BaAg2O2 (P-3m1)

This crystal was modelled from BaAg2S2 (P-3m1) by replacing S by O.

PBEsol: plane-wave DFT (GPAW), gave the structure
SevenNet-l3i5: machine-learned potential, relaxed for itself
r2SCAN: meta-GGA DFT (VASP), relaxed for itself

Computing times, on virtual CPUs of a shared server
Method | k-points | One run
PBEsol (GPAW) | 11×11×6 | 3.6 min on 2 CPUs
r2SCAN (VASP) | 11×11×6 | not given
SevenNet-l3i5 | n/a | under 1 s on 1 CPU
One run is the wall time to compute the 5-atom cell from scratch, at fixed geometry with those k-points, plus any analysis of its bands, orbitals and charges, which differs between methods.

A machine-learned potential finds that this structure, once disturbed, distorts and gains at least 131 meV per atom. The density of states is a broadened average over interpolated bands, and can be 20% or more from the value at the Fermi level itself. The orbitals' densities at the program's own Fermi level add up to more than the PBEsol density of states. Two such values in three are over 10% too low, and some by half.

{"space_group": "P-3m1 (No. 164)", "abc_angstrom": [3.906, 3.906, 6.391], "angles": [90, 90, 120], "sites": [["O", "2d", 0.3333, 0.6667, 0.2304], ["Ag", "2d", 0.6667, 0.3333, 0.3791], ["Ba", "1a", 0, 0, 0]]}

Property | Method and value
Band gap (eV) | PBEsol gives 0.00, r2SCAN gives 0.20
Formation energy (eV/atom) | PBEsol gives −0.938, SevenNet-l3i5 gives −0.932, r2SCAN gives −1.091
Volume per atom (Å³) | PBEsol gives 16.89, SevenNet-l3i5 gives 18.52, r2SCAN gives 17.51
Bulk modulus (GPa) | SevenNet-l3i5 gives 73
Density of states at E_F (states/eV per atom) | PBEsol gives 0.06
Shear modulus (GPa) | SevenNet-l3i5 gives 18
Highest phonon at Γ (cm⁻¹) | SevenNet-l3i5 gives 282

It has no band gap in PBEsol, and the states at the Fermi level are mainly Ag d and O p.

At 0 K, local-orbital PBE in the program CP2K finds it unstable, with imaginary vibration at the zone centre (down to 49i cm⁻¹).